HfTiNbN3 (Cmcm)

This crystal was built from HfTiNbN3 (I4mm; itself made from NbN by substitution) by rearranging the Ti and Hf atoms into a pattern of space group Cmcm.

Method
We optimised the atoms and lattice with plane-wave PBEsol in VASP, keeping the symmetry. For comparison we relaxed it with the machine-learned potential MACE-MPA-0.

Computing times, on virtual CPUs of a shared server
Method | k-points | One run
PBEsol (VASP) | 7×7×7 | 3.5 min on 4 CPUs
r2SCAN (VASP) | 7×7×7 | 8.1 min on 4 CPUs
MACE-MPA-0 | n/a | under 1 s on 1 CPU
One run is the wall time to compute the 12-atom cell from scratch, at fixed geometry with those k-points, plus any analysis of its bands, orbitals and charges, which differs between methods.

A machine-learned potential finds that this structure, once disturbed, distorts and gains at least 5 meV per atom. The density of states is a broadened average over interpolated bands, and can be 20% or more from the value at the Fermi level itself.

Structure
The crystal is orthorhombic (Cmcm). Its primitive cell in extended XYZ format, in Å:
12
Lattice="-4.3697 0 0 0 0 4.3753 2.1849 6.562 0" pbc="T T T"
N 0 0.074 0
N -2.185 0.085 2.188
N -2.185 2.315 0
N 0 2.283 2.188
N -2.185 4.524 2.188
N 0 4.513 0
Ti -2.185 4.423 0
Ti 0 0.175 2.188
Hf 0 4.468 2.188
Hf -2.185 0.129 0
Nb -2.185 2.275 2.188
Nb 0 2.323 0

Properties
Formation energy (eV/atom): PBEsol gives −1.710, MACE-MPA-0 gives −1.509
Volume per atom (Å³): PBEsol gives 10.45, MACE-MPA-0 gives 10.83
Density of states within 0.4 eV of E_F (states/eV per atom): PBEsol gives 0.42

It has no band gap in PBEsol, and the states at the Fermi level are mainly Ti d and Nb d.

Stability
At 0 K, MACE-MPA-0 finds a vibration that is very soft or unstable. In PBEsol another ordering, of space group I4mm, lies 5 meV/atom lower.